Relaxed structures: Te2Se

Films of Te2Se with (100) faces were cut to different thicknesses. Each has the bulk's composition, and bare surfaces. Indices refer to the conventional cell of the ordered crystal (C2). On the hexagonal axes of the simpler crystal in which Se and Te aren't told apart, (100) is of the type {10-10}. The in-plane lattice was held at the bulk's, and all atoms relaxed.

Te2Se (C2), relaxed in PBEsol (GPAW):
{"group": "C2", "cell": {"a": 7.195, "b": 4.218, "c": 5.669, "beta": 90.56}, "sites": [["Se", "2b", 0, 0.7354, 0.5], ["Te", "4c", 0.1463, 0.1323, 0.8277]]}

Te2Se (C2), relaxed in PBE+D3 (SIESTA):
{"group": "C2", "cell": {"a": 7.424, "b": 4.408, "c": 5.692, "beta": 90.78}, "sites": [["Se", "2b", 0, 0.7389, 0.5], ["Te", "4c", 0.1469, 0.1306, 0.8299]]}

The (100) surface of Te2Se (C2), 7.2 Å film, relaxed in PBEsol (GPAW):
6
Lattice="5.6667 0 0 0 4.2197 0 0 0 18.7326" pbc="T T F"
Te 3.798 2.596 6.597
Se 1.958 1.026 7.554
Te 0.106 2.707 8.544
Te 3.812 0.598 10.188
Se 1.96 3.136 11.178
Te 0.12 0.486 12.136

The (100) surface of Te2Se (C2), 7.2 Å film, relaxed in PBE+D3 (SIESTA):
6
Lattice="5.6909 0 0 0 4.4115 0 0 0 18.7326" pbc="T T F"
Te 3.858 2.692 6.444
Se 1.982 1.105 7.453
Te 0.106 2.82 8.492
Te 3.829 0.614 10.24
Se 1.953 3.311 11.28
Te 0.077 0.486 12.288

The (100) surface of Te2Se (C2), 10.8 Å film, relaxed in PBEsol (GPAW):
9
Lattice="5.6667 0 0 0 4.2197 0 0 0 22.3272" pbc="T T F"
Te 3.807 2.565 6.568
Se 1.968 1.004 7.51
Te 0.113 2.686 8.532
Te 3.832 0.602 10.147
Se 1.982 3.164 11.164
Te 0.133 0.602 12.18
Te 3.852 2.686 13.795
Se 1.997 1.004 14.817
Te 0.158 2.565 15.759

The (100) surface of Te2Se (C2), 10.8 Å film, relaxed in PBE+D3 (SIESTA):
9
Lattice="5.6909 0 0 0 4.4115 0 0 0 22.3272" pbc="T T F"
Te 3.866 2.663 6.363
Se 1.989 1.084 7.353
Te 0.114 2.799 8.426
Te 3.858 0.616 10.109
Se 1.991 3.322 11.164
Te 0.124 0.616 12.219
Te 3.868 2.799 13.901
Se 1.993 1.084 14.974
Te 0.116 2.663 15.964

The (100) surface of Te2Se (C2), 14.4 Å film, relaxed in PBEsol (GPAW):
12
Lattice="5.6667 0 0 0 4.2197 0 0 0 25.9218" pbc="T T F"
Te 3.813 2.543 6.554
Se 1.977 0.988 7.502
Te 0.119 2.673 8.527
Te 3.83 0.589 10.121
Se 1.984 3.154 11.126
Te 0.135 0.602 12.174
Te 3.877 2.712 13.748
Se 2.028 1.044 14.795
Te 0.182 2.699 15.801
Te 3.892 0.563 17.395
Se 2.034 3.098 18.42
Te 0.198 0.433 19.368

The (100) surface of Te2Se (C2), 14.4 Å film, relaxed in PBE+D3 (SIESTA):
12
Lattice="5.6909 0 0 0 4.4115 0 0 0 25.9218" pbc="T T F"
Te 3.861 2.64 6.297
Se 1.987 1.065 7.29
Te 0.11 2.784 8.368
Te 3.852 0.608 10.029
Se 1.986 3.313 11.072
Te 0.124 0.619 12.152
Te 3.905 2.825 13.77
Se 2.042 1.107 14.85
Te 0.177 2.813 15.893
Te 3.919 0.578 17.554
Se 2.042 3.271 18.632
Te 0.167 0.434 19.625

The (100) surface of Te2Se (C2), 18.0 Å film, relaxed in PBEsol (GPAW):
15
Lattice="5.6667 0 0 0 4.2197 0 0 0 29.5163" pbc="T T F"
Te 3.822 2.527 6.544
Se 1.984 0.974 7.488
Te 0.126 2.658 8.519
Te 3.837 0.577 10.108
Se 1.993 3.146 11.118
Te 0.14 0.599 12.169
Te 3.875 2.71 13.721
Se 2.029 1.044 14.758
Te 0.184 2.71 15.795
Te 3.918 0.599 17.348
Se 2.066 3.146 18.398
Te 0.221 0.577 19.408
Te 3.932 2.658 20.998
Se 2.075 0.974 22.029
Te 0.236 2.527 22.973

The (100) surface of Te2Se (C2), 18.0 Å film, relaxed in PBE+D3 (SIESTA):
15
Lattice="5.6909 0 0 0 4.4115 0 0 0 29.5163" pbc="T T F"
Te 3.859 2.625 6.23
Se 1.983 1.052 7.222
Te 0.106 2.771 8.304
Te 3.849 0.598 9.957
Se 1.985 3.306 11.005
Te 0.119 0.615 12.088
Te 3.897 2.821 13.689
Se 2.038 1.101 14.758
Te 0.179 2.821 15.828
Te 3.957 0.615 17.428
Se 2.091 3.306 18.512
Te 0.227 0.598 19.559
Te 3.97 2.771 21.213
Se 2.092 1.052 22.294
Te 0.217 2.625 23.286
